Orthorhombic CuSbF2Br2 from first principles

This crystal was built from CuSbF2Cl2 (Pmn21; itself made from SnFCl by substitution) by replacing Cl by Br.

How was it computed?
VASP relaxed the cell in PBE+D3(BJ), with PBE PAW potentials (F, Cu, Br, Sb), a 520 eV cutoff, Gaussian smearing of 0.02 eV. That geometry also served for the hybrid PBEsol0 (VASP). A copy was also relaxed with the machine-learned potential SevenNet-l3i5+D3(BJ).

Computing times, on virtual CPUs of a shared server
Method | k-points | One run
PBE+D3(BJ) (VASP) | 7×4×3 | 4.8 min on 1 CPU
r2SCAN (VASP) | 7×4×3 | 6.4 min on 4 CPUs
PBEsol0 (VASP) | 4×2×2 | 5.9 min on 8 CPUs
SevenNet-l3i5+D3(BJ) | n/a | under 1 s on 1 CPU
One run is the wall time to compute the 12-atom cell from scratch, at fixed geometry with those k-points, plus any analysis of its bands, orbitals and charges, which differs between methods.

A machine-learned potential finds that this structure, once disturbed, distorts and gains at least 61 meV per atom. The formation energy's elemental references include the Br2 molecule. In PBE+D3(BJ), the conduction edge lies off the points of symmetry and was only roughly located, which at times puts the electron mass 10% or more off.

Where are the atoms?
The crystal is orthorhombic (Pmn21). Its primitive cell in extended XYZ format, in Å:
12
Lattice="3.8495 0 0 0 6.6468 0 0 0 9.3851" pbc="T T T"
F 0 4.07 8.967
F 1.925 5.765 0.271
F 0 0.882 4.963
F 1.925 2.577 4.275
Br 0 4.926 3.006
Br 1.925 5.057 6.421
Br 0 1.59 1.729
Br 1.925 1.721 7.699
Cu 1.925 5.885 4.224
Cu 0 0.762 8.917
Sb 0 2.864 5.265
Sb 1.925 3.783 0.573

What does the calculation predict?
Method | Band gap (eV) | Formation energy (eV/atom) | Volume per atom (Å³) | Harmonic-mean electron mass (m_e)
PBE+D3(BJ) | 0.88 | −1.174 | 20.01 | 0.660
PBEsol0 | 2.73 | n/a | n/a | n/a
SevenNet-l3i5+D3(BJ) | n/a | −1.221 | 19.69 | n/a

In PBE+D3(BJ) the gap is indirect; the valence edge is mainly Cu d and Br p. PBE+D3(BJ) in the program GPAW has no result, as its relaxation didn't settle in 14 steps.

What is known of its stability?
At 0 K, SevenNet-l3i5+D3(BJ) finds a vibration that is very soft or unstable.